Relaxed structures: Nb2Ru3Ni3Al4

One point defect at a time was put into Nb2Ru3Ni3Al4: Nb-on-Ru antisite (site 1 of 3); Ni-on-Ru antisite (site 2 of 3). The perfect cell has 36 atoms. Its lattice was held, and the atoms relaxed.

A neutral Nb-on-Ru antisite (site 1 of 3) in Nb2Ru3Ni3Al4 (P1), 36-atom cell, relaxed in r2SCAN:
36
Lattice="6.7077 -3.0342 -0.0409 -3.9756 0 -7.9707 6.7077 6.0683 -0.0409" pbc="T T T"
Nb -3.916 -0.006 -7.894
Nb 2.773 0.001 -7.93
Nb 2.802 3.043 -7.925
Ru -1.906 1.523 -7.264
Ru 4.817 1.513 -7.309
Ru 4.835 4.551 -7.326
Al 0.11 3.033 -6.596
Al 6.832 2.971 -6.588
Al 0.132 0.064 -6.55
Ni 2.102 -1.538 -5.912
Ni 2.111 1.581 -5.935
Ni 2.078 4.506 -5.925
Al 4.032 0.009 -5.31
Al 4.078 3.059 -5.318
Al 4.048 6.037 -5.312
Ni 6.151 4.555 -4.763
Ni -0.627 1.527 -4.697
Ni 6.082 1.506 -4.735
Al 1.383 0.018 -4.065
Al 8.038 0.004 -4.104
Al 8.068 3.011 -4.102
Ni 3.236 -1.545 -3.395
Ni 9.932 1.463 -3.397
Ni 3.254 1.596 -3.378
Nb 5.281 -0.005 -2.761
Nb 5.3 3.05 -2.77
Nb 12.016 3.029 -2.814
Ru 0.679 1.528 -2.1
Ru 7.356 1.513 -2.121
Ru 7.39 4.545 -2.134
Al 9.346 2.96 -1.467
Al 9.368 0.003 -1.407
Al 2.64 0.068 -1.432
Nb 4.671 -1.524 -0.704
Ru 4.693 1.562 -0.702
Ru 4.704 4.506 -0.702

A neutral Nb-on-Ru antisite (site 1 of 3) in Nb2Ru3Ni3Al4 (P1), 36-atom cell, relaxed in PBEsol (doubtful: it relaxed to a cell whose proportions differ from the given one's by over 8%):
36
Lattice="6.691 -3.0154 -0.0462 -3.9593 0 -7.9509 6.691 6.0308 -0.0462" pbc="T T T"
Nb -3.895 -0.007 -7.879
Nb 2.778 0.002 -7.92
Nb 2.804 3.024 -7.913
Ru 4.816 1.504 -7.3
Ru 4.84 4.524 -7.32
Ru -1.889 1.513 -7.25
Al 0.124 3.013 -6.581
Al 6.83 2.958 -6.584
Al 0.147 0.059 -6.542
Ni 2.102 -1.53 -5.899
Ni 2.115 1.57 -5.919
Ni 2.081 4.481 -5.909
Al 4.027 0.005 -5.301
Al 4.074 3.04 -5.309
Al 4.044 6.003 -5.303
Ni 6.131 4.53 -4.759
Ni -0.623 1.513 -4.688
Ni 6.064 1.499 -4.731
Al 1.374 0.015 -4.057
Al 8.012 0.004 -4.101
Al 8.039 2.995 -4.099
Ni 3.222 -1.536 -3.386
Ni 9.901 1.458 -3.4
Ni 3.242 1.582 -3.376
Nb 5.268 -0.006 -2.756
Nb 5.282 3.032 -2.762
Nb 11.983 3.01 -2.813
Ru 0.679 1.518 -2.098
Ru 7.336 1.505 -2.122
Ru 7.368 4.517 -2.132
Al 9.325 2.948 -1.468
Al 9.345 0.003 -1.415
Al 2.637 0.061 -1.43
Nb 4.672 -1.515 -0.71
Ru 4.684 1.553 -0.703
Ru 4.692 4.478 -0.7

A neutral Nb-on-Ru antisite (site 1 of 3) in Nb2Ru3Ni3Al4 (P1), 36-atom cell, relaxed in r2SCAN+rVV10:
36
Lattice="6.692 -3.0285 -0.0399 -3.9674 0 -7.9526 6.692 6.057 -0.0399" pbc="T T T"
Nb -3.909 -0.006 -7.876
Nb 2.765 0.001 -7.911
Nb 2.793 3.037 -7.907
Ru 4.805 1.51 -7.291
Ru 4.823 4.543 -7.308
Ru -1.902 1.52 -7.247
Al 0.109 3.027 -6.579
Al 6.816 2.966 -6.57
Al 0.13 0.064 -6.533
Ni 2.097 -1.535 -5.897
Ni 2.105 1.578 -5.921
Ni 2.072 4.498 -5.912
Al 4.022 0.009 -5.296
Al 4.067 3.053 -5.304
Al 4.038 6.025 -5.298
Ni 6.137 4.547 -4.751
Ni -0.626 1.524 -4.685
Ni 6.067 1.503 -4.722
Al 1.38 0.018 -4.057
Al 8.02 0.004 -4.094
Al 8.049 3.005 -4.093
Ni 3.228 -1.542 -3.386
Ni 9.909 1.461 -3.387
Ni 3.247 1.592 -3.37
Nb 5.268 -0.005 -2.755
Nb 5.287 3.044 -2.764
Nb 11.987 3.023 -2.807
Ru 0.678 1.525 -2.095
Ru 7.339 1.51 -2.115
Ru 7.373 4.537 -2.127
Al 9.325 2.955 -1.463
Al 9.346 0.003 -1.404
Al 2.634 0.067 -1.429
Nb 4.659 -1.521 -0.701
Ru 4.68 1.559 -0.699
Ru 4.692 4.498 -0.698

A neutral Ni-on-Ru antisite (site 2 of 3) in Nb2Ru3Ni3Al4 (P1), 36-atom cell, relaxed in r2SCAN:
36
Lattice="6.7077 -3.0342 -0.0409 -3.9756 0 -7.9707 6.7077 6.0683 -0.0409" pbc="T T T"
Nb -3.922 0.011 -7.904
Nb 2.791 -0.015 -7.943
Nb 2.798 3.04 -7.932
Ru -1.925 1.514 -7.272
Ru 4.806 1.515 -7.317
Ru 4.819 4.557 -7.328
Al 0.127 0.027 -6.596
Al 0.117 3.017 -6.59
Al 6.826 3.025 -6.632
Ni 2.131 1.537 -5.965
Ni 2.07 4.53 -5.953
Ni 2.072 -1.512 -5.933
Al 4.033 0.003 -5.305
Al 10.725 3.01 -5.334
Al 4.065 3.055 -5.307
Ni 6.161 4.587 -4.767
Ni 6.018 -1.533 -4.738
Ni 6.105 1.5 -4.744
Al 1.348 0.072 -4.057
Al 1.34 2.98 -4.054
Al 8.078 3.018 -4.105
Ni 3.21 -1.479 -3.348
Ni 3.299 1.523 -3.348
Ni 9.925 1.468 -3.343
Nb 5.319 -0.026 -2.769
Nb 5.316 3.05 -2.785
Nb 12.014 3.045 -2.817
Ni 0.752 1.511 -2.084
Ru 7.351 1.491 -2.118
Ru 7.361 4.58 -2.134
Al 2.659 0.032 -1.39
Al 2.654 3.003 -1.378
Al 9.374 3.031 -1.439
Ru 4.709 -1.517 -0.712
Ru 4.684 1.523 -0.704
Ru 11.389 1.509 -0.74

A neutral Ni-on-Ru antisite (site 2 of 3) in Nb2Ru3Ni3Al4 (P1), 36-atom cell, relaxed in PBEsol (doubtful: it relaxed to a cell whose proportions differ from the given one's by over 8%):
36
Lattice="6.691 -3.0154 -0.0462 -3.9593 0 -7.9509 6.691 6.0308 -0.0462" pbc="T T T"
Nb -3.904 0.009 -7.885
Nb 2.794 -0.013 -7.931
Nb 2.799 3.021 -7.922
Ru -1.908 1.504 -7.261
Ru 4.805 1.505 -7.306
Ru 4.817 4.53 -7.317
Al 0.145 0.027 -6.59
Al 0.134 2.998 -6.583
Al 6.824 3.008 -6.624
Ni 2.076 -1.502 -5.917
Ni 2.136 1.527 -5.944
Ni 2.074 4.501 -5.933
Al 4.032 -0.002 -5.295
Al 4.065 3.038 -5.297
Al 10.707 2.995 -5.33
Ni 6.15 4.57 -4.771
Ni -0.666 1.49 -4.711
Ni 6.092 1.482 -4.746
Al 8.045 3.001 -4.101
Al 1.341 0.071 -4.044
Al 1.329 2.959 -4.041
Ni 9.889 1.466 -3.351
Ni 3.194 -1.477 -3.341
Ni 3.288 1.513 -3.346
Nb 5.305 -0.032 -2.766
Nb 5.301 3.036 -2.782
Nb 11.983 3.028 -2.819
Ni 0.742 1.502 -2.066
Ru 7.33 1.48 -2.117
Ru 7.34 4.553 -2.131
Al 2.654 0.029 -1.392
Al 2.648 2.987 -1.381
Al 9.351 3.012 -1.443
Ru 4.692 -1.508 -0.705
Ru 4.67 1.514 -0.707
Ru 11.358 1.5 -0.741

A neutral Ni-on-Ru antisite (site 2 of 3) in Nb2Ru3Ni3Al4 (P1), 36-atom cell, relaxed in r2SCAN+rVV10:
36
Lattice="6.692 -3.0285 -0.0399 -3.9674 0 -7.9526 6.692 6.057 -0.0399" pbc="T T T"
Nb -3.915 0.011 -7.885
Nb 2.783 -0.014 -7.925
Nb 2.789 3.034 -7.914
Ru -1.92 1.511 -7.255
Ru 4.795 1.512 -7.299
Ru 4.808 4.549 -7.31
Al 0.126 0.027 -6.578
Al 0.116 3.011 -6.573
Al 6.81 3.02 -6.614
Ni 2.125 1.534 -5.951
Ni 2.067 -1.508 -5.918
Ni 2.064 4.52 -5.938
Al 4.022 0.005 -5.292
Al 4.055 3.049 -5.293
Al 10.699 3.004 -5.319
Ni 6.146 4.577 -4.755
Ni 6.004 -1.531 -4.727
Ni 6.092 1.499 -4.732
Al 8.06 3.013 -4.096
Al 1.344 0.072 -4.048
Al 1.336 2.974 -4.044
Ni 3.204 -1.475 -3.341
Ni 3.289 1.521 -3.339
Ni 9.9 1.463 -3.335
Nb 5.306 -0.025 -2.763
Nb 5.303 3.044 -2.779
Nb 11.985 3.038 -2.809
Ni 0.746 1.508 -2.077
Ru 7.336 1.488 -2.112
Ru 7.346 4.571 -2.128
Al 2.652 0.033 -1.388
Al 2.647 2.996 -1.375
Al 9.353 3.026 -1.436
Ru 4.697 -1.514 -0.709
Ru 4.672 1.52 -0.701
Ru 11.362 1.506 -0.736
